Crystal record: CoRu3Si8 (Cmmm)

CoRu3Si8 was built from CoNi3Si8 (Cmmm; itself made from NiSi2 by substitution) by replacing Ni by Ru.

PBE: plane-wave DFT (VASP), gave the structure
MACE-MPA-0: machine-learned potential, relaxed for itself

Computing times, on virtual CPUs of a shared server
Method | k-points | One run
PBE (VASP) | 5×5×8 | 2 min on 2 CPUs
r2SCAN (VASP) | 5×5×8 | 5.6 min on 4 CPUs
MACE-MPA-0 | n/a | under 1 s on 1 CPU
One run is the wall time to compute the 12-atom cell from scratch, at fixed geometry with those k-points, plus any analysis of its bands, orbitals and charges, which differs between methods.

The cell's proportions changed by 27% as it relaxed. The density of states is a broadened average over interpolated bands, and can be 20% or more from the value at the Fermi level itself. The properties listed below are for a state with no moment on Co.

data_CoRu3Si8
_symmetry_space_group_name_H-M 'Cmmm'
_symmetry_Int_Tables_number 65
_cell_length_a 8.07
_cell_length_b 12.345
_cell_length_c 3.456
_cell_angle_alpha 90
_cell_angle_beta 90
_cell_angle_gamma 90
loop_
_atom_site_label
_atom_site_fract_x
_atom_site_fract_y
_atom_site_fract_z
Si1 0.2399 0.1064 0.5
Si2 0 0.3598 0
Si3 0 0.1275 0
Co1 0 0 0.5
Ru1 0.25 0.25 0
Ru2 0 0.5 0.5

At 0 K, MACE-MPA-0 finds it unstable, with imaginary vibration in a supercell of 48 atoms (down to 72i cm⁻¹).

Property | Method and value
Formation energy (eV/atom) | PBE gives −0.313, MACE-MPA-0 gives −0.360
Volume per atom (Å³) | PBE gives 14.34, MACE-MPA-0 gives 13.83
Bulk modulus (GPa) | MACE-MPA-0 gives 158
Density of states within 0.4 eV of E_F (states/eV per atom) | PBE gives 0.44

It has no band gap in PBE. Local-orbital PBEsol in the program SIESTA has no result, as it relaxes the crystal to another structure.